Crystal record: GdNdPb9 (Pmmn)

The starting structure is that of Nd2Ge9 (Pmmn), with the Nd on one of its sites replaced by Gd, and Ge replaced by Pb.

Method
VASP relaxed the atoms and the lattice in PBE+U, with PBE PAW potentials (Nd_3, Gd, Pb_d), a 520 eV cutoff, Gaussian smearing of 0.1 eV, U = 6 eV on Gd f and 5×3×2 k-points along the computed cell's own vectors. The spins are collinear and spin–orbit coupling is left out, so no moment has an orbital part. An atom's moment is the part within a sphere round it, so the atoms' moments needn't add up to the cell's. In a test, a search of spin orders like the one below ended with antiparallel spins for three in four known antiferromagnets, and with parallel ones for seven in eight ferromagnets.

Computing times, on virtual CPUs of a shared server
Method | k-points | Work | Runs | Total CPU time
PBE+U (VASP) | 5×3×2 | 1 cell of 22 atoms, relaxed | 10 | 37 h
A total includes any relaxation, mostly from another method's geometry, and further runs for band edges, spin states, other properties or references, whose cells and meshes can differ.

A machine-learned potential finds that the relaxed structure, once disturbed, distorts and gains about 26 meV per atom or more. The 4f electrons of Nd are frozen in the core, as in Nd³⁺, so no computed moment includes theirs. By Hund's rules the free ion has 3.27 μB, from spin and orbit together, and a crystal's field can lower that. The PBE+U formation energy is against the pure elements, each relaxed by the same method, and has no fitted corrections. In a test on known compounds, such values lay typically 0.05 eV per atom from measured enthalpies, and over 0.18 in one case of ten. It doesn't show whether the crystal is stable against other compounds.

Structure
The crystal is orthorhombic (Pmmn). Its 22-atom cell in extended XYZ format, in Å:
22
Lattice="4.9126 0 0 0 10.7206 0 0 0 13.7058" pbc="T T T"
Nd 2.456 5.36 11.703
Nd 0 0 2.003
Gd 2.456 5.36 4.946
Gd 0 0 8.759
Pb 2.456 8.847 3.738
Pb 2.456 1.873 3.738
Pb 0 7.234 9.968
Pb 0 3.487 9.968
Pb 2.456 9.095 10.653
Pb 2.456 1.625 10.653
Pb 0 6.986 3.053
Pb 0 3.735 3.053
Pb 2.456 9.016 7.067
Pb 2.456 1.704 7.067
Pb 0 7.064 6.639
Pb 0 3.656 6.639
Pb 2.456 9.021 0.13
Pb 2.456 1.699 0.13
Pb 0 7.06 13.576
Pb 0 3.661 13.576
Pb 2.456 5.36 8.325
Pb 0 0 5.381

Spin moments in μB, without the 4f electrons of Nd, in the same order of atoms:
PBE+U: 0.00 0.00 6.99 −6.99 −0.01 −0.01 0.01 0.01 0.00 0.00 0.00 0.00 −0.01 −0.01 0.01 0.01 0.00 0.00 0.00 0.00 −0.02 0.02

Results
Net spin moment of the 22-atom cell, without the 4f electrons of Nd: PBE+U gives 0.00 μB
Formation energy: PBE+U gives −0.105 eV/atom
Volume: PBE+U gives 32.81 Å³ per atom

In PBE+U the state given has antiparallel spins that cancel, and no gap or one of under 0.1 eV. Its spins started with sizes of 7 μB on Gd. The crystal was first relaxed from a start with parallel spins, and one other pattern of signs was then tried at that geometry. That lay 6 meV per atom of Gd below the first state, so it was relaxed in its turn and is the one given. The first had parallel spins, with a net moment of 14.55 μB for this cell. So small a difference leaves the true order open. The relaxation kept the symmetry of the atoms and their starting spins. Any distortions of under 0.02 Å were then averaged out.